Relaxed structures: CrTeMoO9

In CrTeMoO9, every Cr atom was replaced by S, Se or Re. Each began in the structure of CrTeMoO9, and the atoms and the lattice relaxed within its symmetry.

ReTeMoO9 (Amm2), held on the lattice of CrTeMoO9, relaxed in PBE (VASP):
{"group": "Amm2", "cell": {"a": 3.656, "b": 5.494, "c": 16.492}, "sites": [["Mo", "2a", 0, 0, 0.5104], ["O", "2b", 0.5, 0, 0.1574], ["O", "2b", 0.5, 0, 0.5037], ["O", "2b", 0.5, 0, 0.8163], ["O", "4d", 0, 0.2406, 0.4202], ["O", "4d", 0, 0.2417, 0.2431], ["O", "4d", 0, 0.2488, 0.0833], ["Re", "2a", 0, 0, 0.1712], ["Te", "2a", 0, 0, 0.848]]}
